Relaxed structures: SnCu

In SnCu, one Cu atom in 16 was replaced by Fe, Sb or Pt. All runs used one cell of 32 atoms, in which the atoms and the lattice relaxed.

SnCu (P63/mmc), relaxed in HISS:
{"group": "P6_3/mmc", "cell": {"a": 4.14, "c": 5.039}, "sites": [["Cu", "2a", 0, 0, 0], ["Sn", "2d", "1/3", "2/3", 0.75]]}

Fe substituting for Cu in SnCu (P63/mmc), 1 in 16, spin-polarized, relaxed in r2SCAN:
{"group": "P-3m1", "cell": {"a": 8.263, "c": 10.059}, "sites": [["Cu", "1b", 0, 0, 0.5], ["Cu", "2c", 0, 0, 0.2513], ["Cu", "3e", 0, 0.5, 0], ["Cu", "3f", 0, 0.5, 0.5], ["Cu", "6i", 0.0015, 0.5008, 0.2493], ["Fe", "1a", 0, 0, 0], ["Sn", "2d", "1/3", "2/3", 0.3769], ["Sn", "2d", "1/3", "2/3", 0.8744], ["Sn", "6i", 0.1658, 0.3315, 0.1252], ["Sn", "6i", 0.1673, 0.3345, 0.6256]]}

Fe substituting for Cu in SnCu (P63/mmc), 1 in 16, spin-polarized, relaxed in PBEsol:
{"group": "P-3m1", "cell": {"a": 8.182, "c": 10.013}, "sites": [["Cu", "1b", 0, 0, 0.5], ["Cu", "2c", 0, 0, 0.2542], ["Cu", "3e", 0, 0.5, 0], ["Cu", "3f", 0, 0.5, 0.5], ["Cu", "6i", 0.0033, 0.5017, 0.2478], ["Fe", "1a", 0, 0, 0], ["Sn", "2d", "1/3", "2/3", 0.3773], ["Sn", "2d", "1/3", "2/3", 0.8746], ["Sn", "6i", 0.1616, 0.3232, 0.122], ["Sn", "6i", 0.1684, 0.3369, 0.6255]]}

Sb substituting for Cu in SnCu (P63/mmc), 1 in 16, relaxed in r2SCAN:
{"group": "P-3m1", "cell": {"a": 8.434, "c": 10.081}, "sites": [["Cu", "1b", 0, 0, 0.5], ["Cu", "2c", 0, 0, 0.2577], ["Cu", "3e", 0, 0.5, 0], ["Cu", "3f", 0, 0.5, 0.5], ["Cu", "6i", 0.0081, 0.5041, 0.7467], ["Sb", "1a", 0, 0, 0], ["Sn", "2d", "1/3", "2/3", 0.3817], ["Sn", "2d", "1/3", "2/3", 0.8754], ["Sn", "6i", 0.1668, 0.3336, 0.6235], ["Sn", "6i", 0.1815, 0.363, 0.1375]]}

Sb substituting for Cu in SnCu (P63/mmc), 1 in 16, relaxed in PBEsol:
{"group": "P-3m1", "cell": {"a": 8.386, "c": 10.019}, "sites": [["Cu", "1b", 0, 0, 0.5], ["Cu", "2c", 0, 0, 0.2572], ["Cu", "3e", 0, 0.5, 0], ["Cu", "3f", 0, 0.5, 0.5], ["Cu", "6i", 0.0083, 0.5042, 0.7466], ["Sb", "1a", 0, 0, 0], ["Sn", "2d", "1/3", "2/3", 0.382], ["Sn", "2d", "1/3", "2/3", 0.8752], ["Sn", "6i", 0.1667, 0.3333, 0.6234], ["Sn", "6i", 0.1814, 0.3629, 0.137]]}

Pt substituting for Cu in SnCu (P63/mmc), 1 in 16, relaxed in r2SCAN:
{"group": "P-3m1", "cell": {"a": 8.271, "c": 10.1}, "sites": [["Cu", "1b", 0, 0, 0.5], ["Cu", "2c", 0, 0, 0.2582], ["Cu", "3e", 0, 0.5, 0], ["Cu", "3f", 0, 0.5, 0.5], ["Cu", "6i", 0.0009, 0.5004, 0.7507], ["Pt", "1a", 0, 0, 0], ["Sn", "2d", "1/3", "2/3", 0.3778], ["Sn", "2d", "1/3", "2/3", 0.8765], ["Sn", "6i", 0.1672, 0.3345, 0.1274], ["Sn", "6i", 0.1681, 0.3361, 0.6244]]}

Pt substituting for Cu in SnCu (P63/mmc), 1 in 16, relaxed in PBEsol:
{"group": "P-3m1", "cell": {"a": 8.229, "c": 10.038}, "sites": [["Cu", "1b", 0, 0, 0.5], ["Cu", "2c", 0, 0, 0.2579], ["Cu", "3e", 0, 0.5, 0], ["Cu", "3f", 0, 0.5, 0.5], ["Cu", "6i", 0.001, 0.5005, 0.7505], ["Pt", "1a", 0, 0, 0], ["Sn", "2d", "1/3", "2/3", 0.3775], ["Sn", "2d", "1/3", "2/3", 0.8764], ["Sn", "6i", 0.1675, 0.335, 0.1277], ["Sn", "6i", 0.168, 0.336, 0.6243]]}

Pt substituting for Cu in SnCu (P63/mmc), 1 in 16, relaxed in HSE06:
{"group": "P-3m1", "cell": {"a": 8.304, "c": 10.181}, "sites": [["Cu", "1b", 0, 0, 0.5], ["Cu", "2c", 0, 0, 0.258], ["Cu", "3e", 0, 0.5, 0], ["Cu", "3f", 0, 0.5, 0.5], ["Cu", "6i", 0.0001, 0.5001, 0.751], ["Pt", "1a", 0, 0, 0], ["Sn", "2d", "1/3", "2/3", 0.3786], ["Sn", "2d", "1/3", "2/3", 0.8764], ["Sn", "6i", 0.1663, 0.3326, 0.1267], ["Sn", "6i", 0.1682, 0.3364, 0.6248]]}

Pt substituting for Cu in SnCu (P63/mmc), 1 in 16, relaxed in HISS:
{"group": "P-3m1", "cell": {"a": 8.268, "c": 10.149}, "sites": [["Cu", "1b", 0, 0, 0.5], ["Cu", "2c", 0, 0, 0.2582], ["Cu", "3e", 0, 0.5, 0], ["Cu", "3f", 0, 0.5, 0.5], ["Cu", "6i", 0.0003, 0.5001, 0.2489], ["Pt", "1a", 0, 0, 0], ["Sn", "2d", "1/3", "2/3", 0.3792], ["Sn", "2d", "1/3", "2/3", 0.8763], ["Sn", "6i", 0.1661, 0.3323, 0.1266], ["Sn", "6i", 0.1682, 0.3365, 0.625]]}
